Computed properties of SnPt2STe3Se2 (Cm)

This crystal was modelled from SnPt2SSe5 (Cm; itself made from PtSe2 by substitution) by replacing 60% of the Se by Te in an ordered pattern.

Structure relaxed by r2SCAN+D3(BJ) in our DFT code. Also run on that structure: the hybrid HSE06+D3(BJ) (our DFT code) and the hybrid HSE03 (our DFT code). Relaxed separately: rVV10 (our DFT code).

Computing times, on virtual CPUs of a shared AMD EPYC server
Method | k-points | One run
r2SCAN+D3(BJ) (our DFT code) | 8×6×8 | 2.5 min on 2 CPUs
r2SCAN+D3(BJ) (VASP) | 8×6×8 | not given
rVV10 (our DFT code) | 8×6×8 | 3 min on 1 CPU
r2SCAN+SOC (our DFT code) | 8×6×8 | 3.2 min on 6 CPUs
MS1 (VASP) | 8×6×8 | not given
HSE06+D3(BJ) (our DFT code) | 8×6×8 | 82 s on 16 CPUs
HSE03 (our DFT code) | 8×6×8 | 73 s on 16 CPUs
One run is the wall time to compute the 9-atom cell from scratch, at fixed geometry with those k-points, plus any analysis of its bands, orbitals and charges, which differs between methods.

The formation energy's elemental references include the S8 molecule. HSE06+D3(BJ) tends to make a metal's bands too wide and its moments too large, so a GGA is often nearer to measurement. HSE03 tends to make a metal's bands too wide and its moments too large, so a GGA is often nearer to measurement. HSE03 is the screened hybrid HSE with about the range that was first printed for it, which is shorter than HSE06's. The density of states is a broadened average over interpolated bands, and can be 20% or more from the value at the Fermi level itself.

The crystal is monoclinic (Cm). Its primitive cell in fractional coordinates:
a, b, c = 3.859, 5.845, 10.162 Å; α, β, γ = 89.14°, 100.95°, 90°
S 0.2272 0.8037 0.4544
Te 0.4389 0.2822 0.8779
Te 0.7724 0.269 0.5448
Te 0.5674 0.6844 0.1347
Se 0.8759 0.7792 0.7518
Se 0.1189 0.2012 0.2379
Sn 0.9995 0.9733 0.9991
Pt 0.3294 0.0244 0.6588
Pt 0.6703 0.9827 0.3406

Formation energy (eV/atom): r2SCAN+D3(BJ) gives −0.347, rVV10 gives −0.278
Volume per atom (Å³): r2SCAN+D3(BJ) gives 25.00, rVV10 gives 25.51
Density of states within 0.4 eV of E_F (states/eV per atom): r2SCAN+D3(BJ) gives 0.20, HSE06+D3(BJ) gives 0.13, rVV10 gives 0.35, HSE03 gives 0.16

It has no band gap in r2SCAN+D3(BJ). It has none in HSE06+D3(BJ) or HSE03 either.